Relaxed structures: Ga2PAs

Biaxial strain was applied to Ga2PAs in the (0001) plane. Positive strain is tensile. The atoms and the rest of the lattice relaxed, so that the only stress is the imposed one.

Ga2PAs (P3m1), +0.8% biaxial strain in the (0001) plane, relaxed in PBEsol (VASP):
{"group": "P3m1", "cell": {"a": 3.94, "c": 6.427}, "sites": [["As", "1b", "1/3", "2/3", 0.874], ["Ga", "1a", 0, 0, 0.0071], ["Ga", "1b", "1/3", "2/3", 0.4917], ["P", "1a", 0, 0, 0.3752]]}

Ga2PAs (P3m1), +1.6% biaxial strain in the (0001) plane, relaxed in PBEsol (VASP):
{"group": "P3m1", "cell": {"a": 3.971, "c": 6.408}, "sites": [["As", "1b", "1/3", "2/3", 0.8748], ["Ga", "1a", 0, 0, 0.0063], ["Ga", "1b", "1/3", "2/3", 0.4911], ["P", "1a", 0, 0, 0.3759]]}

Ga2PAs (P3m1), +2.4% biaxial strain in the (0001) plane, relaxed in PBEsol (VASP):
{"group": "P3m1", "cell": {"a": 4.003, "c": 6.391}, "sites": [["As", "1b", "1/3", "2/3", 0.8756], ["Ga", "1a", 0, 0, 0.0055], ["Ga", "1b", "1/3", "2/3", 0.4905], ["P", "1a", 0, 0, 0.3764]]}

Ga2PAs (P3m1), +2.4% biaxial strain in the (0001) plane, other dimensions held, relaxed in PBEsol (VASP):
{"group": "P3m1", "cell": {"a": 4.003, "c": 6.446}, "sites": [["As", "1b", "1/3", "2/3", 0.8751], ["Ga", "1a", 0, 0, 0.0061], ["Ga", "1b", "1/3", "2/3", 0.4911], ["P", "1a", 0, 0, 0.3757]]}
